Relaxed structures: ThAs2

In ThAs2, every As atom was replaced by Sb or Pb. Each began in the structure of ThAs2, and the atoms and the lattice relaxed within its symmetry.

ThAs2 (P4/nmm), relaxed in r2SCAN+SOC:
{"group": "P4/nmm", "origin": 2, "cell": {"a": 4.102, "c": 8.631}, "sites": [["As", "2a", 0.25, 0.75, 0], ["As", "2c", 0.25, 0.25, 0.3644], ["Th", "2c", 0.25, 0.25, 0.7183]]}

ThPb2 (P4/nmm), relaxed in PBEsol:
{"group": "P4/nmm", "origin": 2, "cell": {"a": 4.573, "c": 8.628}, "sites": [["Pb", "2a", 0.25, 0.75, 0], ["Pb", "2c", 0.25, 0.25, 0.3258], ["Th", "2c", 0.25, 0.25, 0.6954]]}

ThPb2 (P4/nmm), relaxed in r2SCAN+SOC:
{"group": "P4/nmm", "origin": 2, "cell": {"a": 4.586, "c": 8.852}, "sites": [["Pb", "2a", 0.25, 0.75, 0], ["Pb", "2c", 0.25, 0.25, 0.3354], ["Th", "2c", 0.25, 0.25, 0.7016]]}
